Cubic LuMn4P12 from first principles

The starting structure is that of CeFe4P12 (Im-3), with Fe replaced by Mn, and Ce replaced by Lu.

VASP relaxed the atoms and the lattice in PBE, with PBE PAW potentials (P, Mn_pv, Lu_3), a 520 eV cutoff, Gaussian smearing of 0.1 eV and 5×5×5 k-points along the computed cell's own vectors. The spins are collinear and spin–orbit coupling is left out, so no moment has an orbital part. An atom's moment is the part within a sphere round it, so the atoms' moments needn't add up to the cell's. In a test, such moments on V to Ni lay typically 0.2 to 0.4 μB from measured ordered moments. In a test, a search of spin orders like the one below ended with antiparallel spins for three in four known antiferromagnets, and with parallel ones for seven in eight ferromagnets.

Computing times, on virtual CPUs of a shared server
Method | k-points | Work | Runs | Total CPU time
PBE (VASP) | 5×5×5 | 1 cell of 17 atoms, relaxed | 4 | 59 min
A total includes any relaxation, mostly from another method's geometry, and further runs for band edges, spin states, other properties or references, whose cells and meshes can differ.

The PBE formation energy is against the pure elements, each relaxed by the same method, and has no fitted corrections. In a test on known compounds, such values lay typically 0.05 eV per atom from measured enthalpies, and over 0.18 in one case of ten. It doesn't show whether the crystal is stable against other compounds.

The crystal is cubic, Im-3 (No. 204), with a = 7.904 Å. These and the sites are of the conventional cell, and the computed one has 17 atoms.

Element | Site | Position | Spin moment in PBE (μB)
P | 24g | 0, 0.1460, 0.3516 | −0.03
Mn | 8c | 1/4, 1/4, 1/4 | 1.31
Lu | 2a | 0, 0, 0 | −0.15

Property | Method and value
Net spin moment of the 17-atom cell | PBE gives 4.80 μB
Formation energy | PBE gives −0.455 eV/atom
Volume | PBE gives 14.52 Å³ per atom

In PBE the state given has parallel spins, and no gap or one of under 0.1 eV. Its spins started with sizes of 4 μB on Mn. The crystal was first relaxed from a start with parallel spins, and two other patterns of signs were then tried at that geometry. The first state is the one given. The nearest other had antiparallel spins that don't cancel, with a net moment of 3.16 μB for this cell, and lay 49 meV per atom of Mn above it. An order that wasn't tried may lie lower. The relaxation kept the symmetry of the atoms and their starting spins. Any distortions of under 0.02 Å were then averaged out.